Relaxed structures: AgTaO3

Films of AgTaO3 with (101) faces were cut to different thicknesses. Each has the bulk's composition, and bare surfaces. The in-plane lattice was held at the bulk's, and all atoms relaxed.

The (101) surface of AgTaO3 (P4/mbm), 4.8 Å film, relaxed in HSE06 (VASP):
15
Lattice="5.5485 0 0 0 6.8173 0 0 0 17.4758" pbc="T T F"
O 4.836 4.004 6.206
Ag 4.533 1.857 6.425
O 4.121 6.662 7.252
Ta 5.175 4.953 7.688
O 1.378 5.677 7.736
O 1.765 1.541 8.279
O 0 3.336 8.738
Ag 2.774 3.336 8.738
Ta 2.774 6.745 8.738
O 3.783 5.131 9.197
O 4.17 0.995 9.74
Ta 0.374 1.719 9.788
O 1.427 0.01 10.223
Ag 1.016 4.815 11.05
O 0.713 2.667 11.269

The (101) surface of AgTaO3 (P4/mbm), 4.8 Å film, relaxed in PBEsol (VASP):
15
Lattice="5.51 0 0 0 6.7847 0 0 0 17.4758" pbc="T T F"
O 4.788 3.947 6.189
Ag 4.429 1.885 6.583
O 4.102 6.647 7.242
Ta 5.133 4.924 7.672
O 1.378 5.653 7.706
O 1.748 1.551 8.278
O 0 3.32 8.738
Ag 2.755 3.32 8.738
Ta 2.755 6.712 8.738
O 3.762 5.089 9.198
O 4.132 0.987 9.77
Ta 0.377 1.715 9.804
O 1.408 6.778 10.234
Ag 1.081 4.755 10.893
O 0.722 2.693 11.287

The (101) surface of AgTaO3 (P4/mbm), 4.8 Å film, relaxed in r2SCAN (VASP):
15
Lattice="5.5422 0 0 0 6.8167 0 0 0 17.4758" pbc="T T F"
O 4.818 4.003 6.197
Ag 4.501 1.89 6.535
O 4.133 6.677 7.255
Ta 5.174 4.957 7.683
O 1.397 5.665 7.714
O 1.756 1.543 8.269
O 0 3.336 8.738
Ag 2.771 3.336 8.738
Ta 2.771 6.744 8.738
O 3.786 5.129 9.207
O 4.146 1.006 9.762
Ta 0.368 1.715 9.793
O 1.409 6.811 10.221
Ag 1.041 4.781 10.941
O 0.724 2.668 11.279

The (101) surface of AgTaO3 (P4/mbm), 6.4 Å film, relaxed in HSE06 (VASP):
20
Lattice="5.5485 0 0 0 6.8173 0 0 0 19.0833" pbc="T T F"
O 4.994 3.58 6.388
Ag 5.453 1.349 6.83
Ag 2.655 3.451 6.832
O 2.282 1.29 7.123
O 1.641 5.426 7.451
Ta 5.493 4.684 7.75
O 4.327 6.171 7.743
Ta 2.651 0.19 8.54
O 5.522 3.58 9.223
O 1.048 0.758 9.542
O 3.822 1.345 9.541
O 2.747 5.34 9.86
Ta 5.425 1.912 10.543
O 1.553 2.749 11.34
Ta 2.719 4.236 11.334
O 4.415 3.494 11.632
O 5.056 0.813 11.961
Ag 2.678 0.754 12.253
Ag 5.429 5.469 12.251
O 2.22 5.341 12.695

The (101) surface of AgTaO3 (P4/mbm), 6.4 Å film, relaxed in PBEsol (VASP):
20
Lattice="5.51 0 0 0 6.7847 0 0 0 19.0833" pbc="T T F"
O 4.844 3.512 6.466
Ag 5.403 1.4 6.993
Ag 2.537 3.42 7.032
O 2.263 1.306 7.104
O 1.674 5.394 7.402
O 4.366 6.191 7.728
Ta 5.475 4.644 7.763
Ta 2.666 0.183 8.519
O 0.013 3.605 9.296
O 1.065 0.743 9.538
O 3.82 1.35 9.545
O 2.768 5.272 9.787
Ta 5.421 1.91 10.565
Ta 2.72 4.234 11.32
O 1.611 2.687 11.355
O 4.429 3.483 11.681
O 5.018 0.787 11.98
Ag 2.648 0.693 12.09
Ag 5.292 5.457 12.051
O 2.089 5.365 12.617

The (101) surface of AgTaO3 (P4/mbm), 6.4 Å film, relaxed in r2SCAN (VASP):
20
Lattice="5.5422 0 0 0 6.8167 0 0 0 19.0833" pbc="T T F"
O 4.946 3.568 6.428
Ag 5.422 1.387 6.933
Ag 2.609 3.458 6.99
O 2.297 1.312 7.109
O 1.658 5.444 7.423
O 4.352 6.206 7.737
Ta 5.498 4.69 7.761
Ta 2.658 0.194 8.525
O 0.002 3.61 9.263
O 1.04 0.742 9.524
O 3.811 1.36 9.559
O 2.774 5.31 9.82
Ta 5.429 1.909 10.558
O 1.581 2.713 11.346
Ta 2.726 4.229 11.322
O 4.429 3.476 11.66
O 5.068 0.791 11.974
Ag 5.38 5.461 12.094
Ag 2.651 0.715 12.151
O 2.175 5.351 12.655

The (101) surface of AgTaO3 (P4/mbm), 8.0 Å film, relaxed in HSE06 (VASP):
25
Lattice="5.5485 0 0 0 6.8173 0 0 0 20.6908" pbc="T T F"
O 0.053 3.94 5.696
Ag 1.488 2.385 6.062
O 2.69 1.294 7.376
Ta 0.027 4.606 7.38
O 1.625 5.443 7.783
O 4.236 5.81 7.85
O 5.413 3.183 8.602
Ag 2.797 3.375 8.577
Ta 2.755 0.056 8.752
O 1.095 0.772 9.545
O 3.948 1.161 9.853
Ta 0 2.175 10.345
Ag 0 5.584 10.345
O 2.774 5.584 10.345
O 1.601 3.19 10.838
O 4.454 3.579 11.146
Ta 2.793 4.295 11.938
Ag 2.751 0.976 12.113
O 0.135 1.168 12.088
O 1.313 5.358 12.84
O 3.923 5.725 12.908
O 2.858 3.057 13.314
Ta 5.522 6.562 13.311
Ag 4.06 1.966 14.628
O 5.495 0.411 14.995

The (101) surface of AgTaO3 (P4/mbm), 8.0 Å film, relaxed in PBEsol (VASP):
25
Lattice="5.51 0 0 0 6.7847 0 0 0 20.6908" pbc="T T F"
O 0.069 3.932 5.697
Ag 1.482 2.462 6.191
O 2.668 1.327 7.395
Ta 0.017 4.583 7.405
O 1.642 5.395 7.803
O 4.229 5.862 7.84
Ag 2.761 3.404 8.533
O 5.262 3.145 8.604
Ta 2.737 0.066 8.775
O 1.006 0.707 9.502
O 3.853 1.187 9.946
Ta 0 2.165 10.345
Ag 0 5.557 10.345
O 2.755 5.557 10.345
O 1.657 3.143 10.745
O 4.504 3.623 11.188
Ta 2.773 4.264 11.916
O 0.249 1.185 12.087
Ag 2.749 0.926 12.157
O 1.281 5.253 12.851
O 3.868 5.72 12.888
O 2.842 3.003 13.295
Ta 5.493 6.532 13.286
Ag 4.028 1.868 14.5
O 5.441 0.398 14.994

The (101) surface of AgTaO3 (P4/mbm), 8.0 Å film, relaxed in r2SCAN (VASP):
25
Lattice="5.5422 0 0 0 6.8167 0 0 0 20.6908" pbc="T T F"
O 0.05 3.941 5.692
Ag 1.494 2.439 6.143
O 2.713 1.318 7.378
Ta 0.024 4.612 7.385
O 1.641 5.439 7.778
O 4.247 5.851 7.85
O 5.36 3.184 8.607
Ag 2.798 3.408 8.556
Ta 2.753 0.066 8.757
O 1.054 0.748 9.512
O 3.907 1.181 9.898
Ta 0 2.175 10.345
Ag 0 5.584 10.345
O 2.771 5.584 10.345
O 1.635 3.17 10.793
O 4.488 3.603 11.179
Ta 2.789 4.284 11.934
Ag 2.744 0.943 12.135
O 0.182 1.167 12.084
O 1.296 5.316 12.841
O 3.901 5.729 12.913
O 2.83 3.032 13.312
Ta 5.518 6.555 13.306
Ag 4.048 1.912 14.547
O 5.492 0.409 14.998

The (101) surface of AgTaO3 (P4/mbm), 9.6 Å film, relaxed in HSE06 (VASP):
30
Lattice="5.5485 0 0 0 6.8173 0 0 0 22.2983" pbc="T T F"
O 5.095 3.686 6.082
Ag 2.779 3.488 6.736
Ag 5.538 1.456 6.93
O 2.437 1.362 7.182
Ta 5.542 4.689 7.539
O 1.727 5.438 7.506
O 4.342 6.113 7.767
Ta 2.656 0.208 8.586
O 5.432 3.478 8.908
O 1.023 0.811 9.465
O 3.877 1.222 9.663
O 2.694 5.56 10.21
Ag 5.388 5.686 10.467
Ta 5.445 2.132 10.559
O 1.511 3.107 11.004
O 4.285 3.493 11.294
Ta 2.671 4.467 11.739
Ag 2.613 0.913 11.831
O 5.468 1.039 12.089
O 1.103 5.377 12.636
O 3.798 5.788 12.833
O 2.658 3.121 13.39
Ta 5.43 6.392 13.712
O 1.568 0.486 14.531
O 4.501 1.161 14.793
Ta 2.768 1.91 14.759
O 5.211 5.237 15.117
Ag 2.763 5.143 15.368
Ag 0.005 3.111 15.562
O 2.321 2.913 16.216

The (101) surface of AgTaO3 (P4/mbm), 9.6 Å film, relaxed in PBEsol (VASP):
30
Lattice="5.51 0 0 0 6.7847 0 0 0 22.2983" pbc="T T F"
O 4.936 3.608 6.182
Ag 5.474 1.512 7.049
Ag 2.636 3.486 7.018
O 2.408 1.407 7.216
O 1.75 5.423 7.482
Ta 5.493 4.68 7.562
O 4.361 6.194 7.705
Ta 2.671 0.2 8.592
O 5.337 3.55 9.006
O 0.999 0.761 9.478
O 3.847 1.244 9.722
O 2.768 5.512 10.14
Ag 5.387 5.671 10.44
Ta 5.443 2.119 10.589
O 1.592 3.07 10.903
O 4.347 3.498 11.395
Ta 2.688 4.449 11.71
Ag 2.632 0.897 11.858
O 0.013 1.055 12.158
O 1.092 5.323 12.576
O 3.754 5.806 12.821
O 2.582 3.017 13.292
Ta 5.426 6.368 13.706
O 1.606 0.374 14.594
Ta 2.738 1.888 14.736
O 4.505 1.145 14.816
O 5.163 5.161 15.082
Ag 2.719 5.056 15.249
Ag 5.392 3.081 15.281
O 2.181 2.959 16.116

The (101) surface of AgTaO3 (P4/mbm), 9.6 Å film, relaxed in r2SCAN (VASP):
30
Lattice="5.5422 0 0 0 6.8167 0 0 0 22.2983" pbc="T T F"
O 5.05 3.662 6.112
Ag 2.722 3.505 6.925
Ag 5.472 1.477 7.007
O 2.457 1.389 7.181
Ta 5.536 4.697 7.537
O 1.743 5.455 7.49
O 4.36 6.16 7.742
Ta 2.663 0.216 8.581
O 5.404 3.511 8.939
O 1.008 0.797 9.45
O 3.866 1.241 9.695
O 2.732 5.554 10.185
Ag 5.393 5.695 10.444
Ta 5.451 2.136 10.572
O 1.565 3.084 10.955
O 4.336 3.515 11.343
Ta 2.68 4.463 11.726
Ag 2.621 0.904 11.854
O 5.503 1.045 12.114
O 1.095 5.358 12.603
O 3.779 5.802 12.848
O 2.633 3.087 13.36
Ta 5.435 6.383 13.717
O 1.589 0.439 14.557
O 4.514 1.143 14.808
Ta 2.764 1.902 14.761
O 5.228 5.21 15.117
Ag 2.701 5.122 15.291
Ag 5.493 3.094 15.373
O 2.279 2.937 16.186
